Relaxed structures: TiGeO4

In TiGeO4, one Ti atom in 4 was replaced by Nb, Sb or Er. All runs used one cell of 24 atoms, in which the atoms and the lattice relaxed.

TiGeO4 (P2/c), relaxed in PBEsol (our DFT code):
{"group": "P2/c", "cell": {"a": 4.445, "b": 5.404, "c": 4.848, "beta": 91.02}, "sites": [["Ge", "2e", 0, 0.3448, 0.75], ["O", "4g", 0.2259, 0.3858, 0.4254], ["O", "4g", 0.2657, 0.1196, 0.9148], ["Ti", "2f", 0.5, 0.1628, 0.25]]}

TiGeO4 (P2/c), relaxed in HSE06 (our DFT code):
{"group": "P2/c", "cell": {"a": 4.434, "b": 5.384, "c": 4.829, "beta": 91.09}, "sites": [["Ge", "2f", 0.5, 0.3443, 0.75], ["O", "4g", 0.2337, 0.1203, 0.5858], ["O", "4g", 0.2758, 0.3861, 0.0741], ["Ti", "2e", 0, 0.1648, 0.25]]}

TiGeO4 (P2/c), relaxed in PBEsol+U (SIESTA):
{"group": "P2/c", "cell": {"a": 4.473, "b": 5.443, "c": 4.906, "beta": 91.14}, "sites": [["Ge", "2f", 0.5, 0.3428, 0.75], ["O", "4g", 0.2357, 0.1152, 0.5849], ["O", "4g", 0.2717, 0.3901, 0.072], ["Ti", "2e", 0, 0.1642, 0.25]]}

Nb substituting for Ti in TiGeO4 (P2/c), 1 in 4, relaxed in PBEsol (our DFT code):
24
Lattice="-4.4509 0 4.8621 4.5123 0 4.919 -4.4816 5.4319 -0.0285" pbc="T T T"
Ge -2.255 1.883 1.204
Ti -4.474 4.556 1.194
O 1.075 0.659 2.016
O -3.23 3.338 2.045
O -1.213 2.099 2.792
O -5.51 4.773 2.841
Ti 0.035 0.878 3.608
Ge -2.218 3.514 3.654
O -7.888 4.773 4.409
O -3.38 4.775 4.428
O -3.223 2.099 4.516
O 1.256 2.084 4.518
O -5.691 3.335 5.215
O -1.028 0.662 5.298
O 3.453 0.659 5.348
O -1.205 3.338 5.263
Ge -2.181 1.883 6.104
Nb -4.443 4.593 6.085
O 1.105 0.662 6.928
O -3.195 3.335 6.954
O -1.18 2.084 7.708
O -5.507 4.775 7.741
Ge -2.187 3.549 8.544
Ti 0.042 0.878 8.618

Nb substituting for Ti in TiGeO4 (P2/c), 1 in 4, relaxed in HSE06 (our DFT code):
24
Lattice="-4.4331 0 4.8411 4.5051 0 4.9078 -4.4691 5.4107 -0.0334" pbc="T T T"
Ge -2.235 1.874 1.195
Ti -4.46 4.52 1.185
O 1.065 0.66 2.011
O -3.212 3.321 2.03
O -1.211 2.095 2.778
O -5.489 4.749 2.826
Ti 0.042 0.879 3.614
Ge -2.208 3.497 3.639
O -7.864 4.749 4.385
O -3.365 4.753 4.401
O -3.204 2.095 4.5
O 1.271 2.079 4.51
O -5.674 3.325 5.18
O -1.203 3.321 5.248
O -1.02 0.669 5.29
O 3.458 0.66 5.334
Ge -2.18 1.874 6.083
Nb -4.424 4.569 6.06
O 1.11 0.669 6.896
O -3.174 3.325 6.939
O -1.18 2.079 7.676
O -5.483 4.753 7.718
Ge -2.171 3.535 8.514
Ti 0.048 0.879 8.572

Sb substituting for Ti in TiGeO4 (P2/c), 1 in 4, spin-polarized, relaxed in PBEsol (our DFT code):
24
Lattice="-4.4371 0 4.8738 4.5113 0 4.9428 -4.4742 5.4321 -0.0345" pbc="T T T"
Ge -2.295 1.876 1.209
Ti -4.465 4.558 1.193
O 1.106 0.653 2.003
O -3.226 3.33 2.07
O -1.226 2.098 2.792
O -5.496 4.792 2.841
Ti 0.044 0.9 3.544
Ge -2.209 3.519 3.664
O -7.871 4.792 4.418
O -3.365 4.793 4.43
O -3.192 2.098 4.536
O 1.256 2.11 4.546
O -5.65 3.288 5.225
O -0.997 0.64 5.284
O -1.192 3.33 5.258
O 3.424 0.653 5.394
Ge -2.123 1.876 6.119
Sb -4.428 4.581 6.101
O 1.09 0.64 6.986
O -3.205 3.288 6.977
O -1.163 2.11 7.725
O -5.49 4.793 7.772
Ge -2.172 3.567 8.572
Ti 0.049 0.9 8.727

Er substituting for Ti in TiGeO4 (P2/c), 1 in 4, spin-polarized, relaxed in PBEsol (our DFT code):
24
Lattice="-4.4426 0 4.8236 4.6343 0 4.9983 -4.5384 5.4365 -0.0874" pbc="T T T"
Ti -4.514 4.509 1.14
Ge -2.289 1.865 1.177
O 1.094 0.64 2.01
O -3.238 3.357 2.014
O -1.174 2.177 2.738
O -5.525 4.781 2.771
Ti 0.107 0.939 3.619
Ge -2.197 3.557 3.64
O -7.947 4.781 4.333
O -3.341 4.855 4.292
O -3.221 2.177 4.541
O 1.284 2.045 4.589
O -5.778 3.21 5.05
O -1.002 0.688 5.227
O -1.157 3.357 5.265
O 3.588 0.64 5.443
Ge -2.106 1.865 6.102
Er -4.419 4.478 6.051
O 1.242 0.688 7.051
O -3.059 3.21 7.053
O -1.044 2.045 7.689
O -5.496 4.855 7.811
Ge -2.101 3.581 8.551
Ti 0.132 0.939 8.659

Er substituting for Ti in TiGeO4 (P2/c), 1 in 4, spin-polarized, relaxed in HSE06 (our DFT code):
24
Lattice="-4.4482 0 4.7872 4.6542 0 4.9736 -4.5512 5.4496 -0.0932" pbc="T T T"
Ti -4.525 4.525 1.127
Ge -2.311 1.859 1.15
O 1.094 0.645 1.995
O -3.241 3.364 1.998
O -1.169 2.218 2.705
O -5.515 4.775 2.766
Ti 0.071 0.985 3.616
Ge -2.198 3.547 3.614
O -7.984 4.775 4.275
O -3.305 4.884 4.263
O -3.228 2.218 4.522
O 1.272 2.009 4.569
O -5.837 3.198 4.989
O -1.021 0.701 5.166
O -1.156 3.364 5.229
O 3.611 0.645 5.418
Er -4.422 4.427 6.007
Ge -2.086 1.859 6.077
O 1.278 0.701 7.035
O -3.008 3.198 7.026
O -1.014 2.009 7.632
O -5.54 4.884 7.752
Ge -2.095 3.619 8.494
Ti 0.187 0.985 8.585
